Relaxed structures: ZnCdGaAl3O8

One point defect at a time was put into ZnCdGaAl3O8: O vacancy (next to 3 Al and 1 Zn); Cd-on-Al antisite; Zn-on-Al antisite. The perfect cell has 28 atoms. Its lattice was held, and the atoms relaxed.

A neutral O vacancy (next to 3 Al and 1 Zn) in ZnCdGaAl3O8 (R3m), 28-atom cell, relaxed in PBEsol:
27
Lattice="-5.8419 0 0 -2.9209 -5.0592 0 2.9209 -1.6864 9.6918" pbc="T T T"
Al -4.34 -2.506 0.004
Al -1.502 -2.506 0.004
Al -2.921 -0.048 0.004
O -2.921 -3.132 1.069
O -4.173 -0.964 1.069
O -1.669 -0.964 1.069
Cd -2.921 -5.059 1.868
Ga -2.921 -1.686 2.466
Zn -5.842 -3.373 2.673
O -5.842 -5.216 3.752
O -4.245 -2.451 3.752
O -1.596 -2.451 3.752
O -2.921 -5.059 3.932
Al -4.378 -5.9 4.837
Al -1.464 -5.9 4.837
Al -2.921 -3.377 4.837
O -4.165 -4.341 5.937
O -1.677 -4.341 5.937
O -2.921 -1.686 5.884
O 0 -1.437 5.937
Cd 0 -3.373 6.642
Ga -2.921 -5.059 7.268
Zn -2.921 -1.686 7.884
O -4.22 -5.81 8.662
O -1.621 -5.81 8.662
O -2.921 -3.559 8.662
O 0 -3.373 8.74

A neutral Cd-on-Al antisite in ZnCdGaAl3O8 (R3m), 28-atom cell, spin-polarized, relaxed in PBEsol:
28
Lattice="-5.8419 0 0 -2.9209 -5.0592 0 2.9209 -1.6864 9.6918" pbc="T T T"
Al -4.38 -2.517 0.001
Al -1.462 -2.517 0.001
Al -2.921 -0.001 0.003
O -5.842 -3.359 0.988
O -4.183 -0.93 1.04
O -1.658 -0.93 1.04
O -2.921 -3.108 1.071
Cd -2.921 -5.027 1.83
Ga -2.921 -1.607 2.383
Zn -5.842 -3.346 2.969
O -4.331 -2.268 3.585
O -1.511 -2.268 3.585
O -5.842 -5.158 3.756
O -2.921 -5.208 3.886
Al -4.385 -0.857 4.843
Al -1.457 -0.857 4.843
Cd -2.921 -3.36 4.853
O -2.921 -1.537 5.913
O 0 -1.533 5.882
O -4.262 -4.539 6.066
O -1.58 -4.539 6.066
Cd 0 -3.391 6.721
Ga -2.921 -5.155 7.302
Zn -2.921 -1.691 7.913
O -4.238 -5.841 8.624
O -1.604 -5.841 8.624
O -2.921 -3.554 8.583
O 0 -3.378 8.777

A neutral Zn-on-Al antisite in ZnCdGaAl3O8 (R3m), 28-atom cell, relaxed in PBEsol:
28
Lattice="-5.8419 0 0 -2.9209 -5.0592 0 2.9209 -1.6864 9.6918" pbc="T T T"
Al -5.842 -5.058 0.003
Al -4.38 -2.517 0
Al -1.462 -2.517 0
O -5.842 -3.363 0.996
O -2.921 -3.12 1.063
O -4.181 -0.943 1.058
O -1.661 -0.943 1.058
Cd -2.921 -5.031 1.855
Ga -2.921 -1.654 2.411
Zn -5.842 -3.365 3.002
O -5.842 -5.199 3.745
O -4.288 -2.36 3.669
O -1.554 -2.36 3.669
O -2.921 -5.145 3.912
Zn -2.921 -3.373 4.845
Al -4.382 -0.86 4.847
Al -1.46 -0.86 4.847
O -2.921 -1.614 5.878
O 0 -1.49 5.913
O -4.22 -4.438 5.978
O -1.622 -4.438 5.978
Cd 0 -3.387 6.7
Ga -2.921 -5.098 7.277
Zn -2.921 -1.687 7.879
O -4.238 -5.824 8.604
O -1.604 -5.824 8.604
O -2.921 -3.543 8.586
O 0 -3.367 8.768
